Relaxed structures: ZrTiSi2

One point defect at a time was put into ZrTiSi2: Zr-on-Ti antisite; Zr interstitial; N interstitial. The perfect cell has 32 atoms. Its lattice was held, and the atoms relaxed.

A neutral Zr-on-Ti antisite in ZrTiSi2 (Pmn21), 32-atom cell, relaxed in PBEsol:
32
Lattice="0 6.6959 5.1379 0 -6.6959 5.1379 7.3992 0 5.1379" pbc="T T T"
Zr 0 0.506 1.926
Si 0 -1.901 3.31
Si 0 -5.403 4.381
Si 3.687 1.271 4.395
Ti 1.845 -0.504 4.489
Ti 5.548 -0.491 4.489
Si 0 1.3 4.471
Si 1.882 -4.8 5.836
Zr 0 -2.842 5.796
Zr 3.697 -2.839 5.784
Si 5.517 1.896 5.836
Zr 0 3.845 5.797
Zr 3.703 3.857 5.784
Si 1.862 1.859 5.873
Si 1.848 -1.272 6.979
Si 5.522 -1.325 6.982
Ti 3.714 0.493 7.046
Si 1.877 5.37 6.982
Ti 0 0.502 7.058
Zr 5.532 -3.857 8.352
Zr 1.85 -3.842 8.363
Si 0 -1.85 8.443
Si 3.689 -1.857 8.439
Zr 1.867 2.839 8.352
Zr 5.549 2.854 8.363
Si 3.71 4.838 8.439
Si 3.712 1.271 9.533
Ti 1.851 -0.491 9.627
Ti 5.554 -0.504 9.627
Si 5.537 1.859 11.011
Si 5.552 -1.272 12.117
Ti 3.686 0.493 12.184

A neutral Zr interstitial in ZrTiSi2 (Pmn21), 32-atom cell, relaxed in PBEsol:
33
Lattice="0 6.6959 5.1379 0 -6.6959 5.1379 7.3992 0 5.1379" pbc="T T T"
Zr 1.705 2.786 3.325
Si 3.579 1.258 4.362
Ti 1.637 -0.546 4.494
Ti 5.465 -0.518 4.545
Zr 3.582 -2.955 5.881
Si 5.441 1.811 5.886
Zr 3.601 3.783 5.876
Si 1.676 -4.859 5.993
Si 1.734 1.795 5.95
Ti 3.209 -0.196 6.41
Si 5.483 -1.369 7.02
Si 1.531 -1.605 7.061
Ti 7.312 0.436 7.142
Si 1.752 5.331 7.079
Ti 4.251 0.72 7.733
Zr 5.452 -3.9 8.449
Si 7.296 -1.959 8.505
Si 3.659 -1.918 8.457
Zr 1.785 2.771 8.461
Zr 5.461 2.872 8.497
Si 3.575 4.805 8.557
Si 7.288 -5.44 9.604
Zr 1.794 -0.541 9.649
Si 7.268 1.25 9.632
Ti 5.487 -0.569 9.784
Si 3.613 1.34 9.913
Zr 7.195 -2.941 10.973
Zr 7.321 3.772 11.025
Si 5.504 1.807 11.176
Si 5.406 -1.338 12.219
Ti 3.569 0.442 12.282
Ti 7.306 0.388 12.267
Si 7.217 -1.933 13.682

A neutral N interstitial in ZrTiSi2 (Pmn21), 32-atom cell, relaxed in PBEsol:
33
Lattice="0 6.6959 5.1379 0 -6.6959 5.1379 7.3992 0 5.1379" pbc="T T T"
Ti 0.001 0.487 1.903
Si 0.027 -1.869 3.334
Si 0.031 -5.37 4.428
Si 0.011 1.226 4.436
Si 3.669 1.326 4.428
Ti 1.891 -0.505 4.493
Ti 5.549 -0.374 4.576
Zr 3.807 -2.859 5.777
Zr 0.006 -2.84 5.823
Zr 3.694 3.856 5.823
Si 1.871 -4.832 5.886
Si 1.828 1.864 5.886
Si 5.549 1.894 5.85
Si 1.886 -1.301 6.969
Ti 3.699 0.487 7.041
Si 1.813 5.395 6.969
Si 5.549 -1.244 7.112
Ti 0.021 0.465 7.118
Zr 1.818 -3.85 8.37
Zr 5.549 -3.847 8.356
Zr 5.549 2.695 8.364
Zr 1.881 2.846 8.37
Si 3.71 4.846 8.393
Si 3.672 -1.869 8.471
N 5.549 4.414 9.535
Ti 1.808 -0.505 9.631
Ti 5.549 -0.537 9.626
Si 3.689 1.226 9.573
Zr 7.292 3.837 10.915
Si 5.549 1.714 11.062
Si 5.549 -1.249 12.037
Ti 3.679 0.465 12.256
Si 7.389 -1.85 13.531
